Relaxed structures: BaRh2P2

In BaRh2P2, every Ba atom was replaced by Ca or Sr. Each began in the structure of BaRh2P2, and the atoms and the lattice relaxed within its symmetry.

BaRh2P2 (I4/mmm), relaxed in PBE (GPAW):
{"group": "I4/mmm", "cell": {"a": 3.991, "c": 12.743}, "sites": [["Ba", "2a", 0, 0, 0], ["P", "4e", 0, 0, 0.3505], ["Rh", "4d", 0, 0.5, 0.25]]}

BaRh2P2 (I4/mmm), relaxed in vdW-DF-cx (SIESTA):
{"group": "I4/mmm", "cell": {"a": 3.959, "c": 12.439}, "sites": [["Ba", "2a", 0, 0, 0], ["P", "4e", 0, 0, 0.3541], ["Rh", "4d", 0, 0.5, 0.25]]}

CaRh2P2 (I4/mmm), relaxed in PBE (GPAW):
{"group": "I4/mmm", "cell": {"a": 4.057, "c": 9.758}, "sites": [["Ca", "2a", 0, 0, 0], ["P", "4e", 0, 0, 0.3839], ["Rh", "4d", 0, 0.5, 0.25]]}

CaRh2P2 (I4/mmm), relaxed in vdW-DF-cx (SIESTA):
{"group": "I4/mmm", "cell": {"a": 4.017, "c": 9.709}, "sites": [["Ca", "2a", 0, 0, 0], ["P", "4e", 0, 0, 0.3845], ["Rh", "4d", 0, 0.5, 0.25]]}

SrRh2P2 (I4/mmm), relaxed in PBE (GPAW):
{"group": "I4/mmm", "cell": {"a": 3.981, "c": 11.889}, "sites": [["P", "4e", 0, 0, 0.3588], ["Rh", "4d", 0, 0.5, 0.25], ["Sr", "2a", 0, 0, 0]]}

SrRh2P2 (I4/mmm), relaxed in r2SCAN (our DFT code):
{"group": "I4/mmm", "cell": {"a": 3.921, "c": 12.001}, "sites": [["P", "4e", 0, 0, 0.3575], ["Rh", "4d", 0, 0.5, 0.25], ["Sr", "2a", 0, 0, 0]]}

SrRh2P2 (I4/mmm), relaxed in vdW-DF-cx (SIESTA):
{"group": "I4/mmm", "cell": {"a": 3.962, "c": 11.51}, "sites": [["P", "4e", 0, 0, 0.3629], ["Rh", "4d", 0, 0.5, 0.25], ["Sr", "2a", 0, 0, 0]]}

CaRh2P2 (I4/mmm), held on the lattice of BaRh2P2, relaxed in PBEsol (our DFT code):
{"group": "I4/mmm", "cell": {"a": 3.904, "c": 12.566}, "sites": [["Ca", "2a", 0, 0, 0], ["P", "4e", 0, 0, 0.3559], ["Rh", "4d", 0, 0.5, 0.25]]}

CaRh2P2 (I4/mmm), held on the lattice of BaRh2P2, relaxed in PBE (GPAW):
{"group": "I4/mmm", "cell": {"a": 3.991, "c": 12.743}, "sites": [["Ca", "2a", 0, 0, 0], ["P", "4e", 0, 0, 0.3544], ["Rh", "4d", 0, 0.5, 0.25]]}

CaRh2P2 (I4/mmm), held on the lattice of BaRh2P2, relaxed in r2SCAN (our DFT code):
{"group": "I4/mmm", "cell": {"a": 3.936, "c": 12.797}, "sites": [["Ca", "2a", 0, 0, 0], ["P", "4e", 0, 0, 0.3536], ["Rh", "4d", 0, 0.5, 0.25]]}

CaRh2P2 (I4/mmm), held on the lattice of BaRh2P2, relaxed in vdW-DF-cx (SIESTA):
{"group": "I4/mmm", "cell": {"a": 3.959, "c": 12.439}, "sites": [["Ca", "2a", 0, 0, 0], ["P", "4e", 0, 0, 0.3584], ["Rh", "4d", 0, 0.5, 0.25]]}
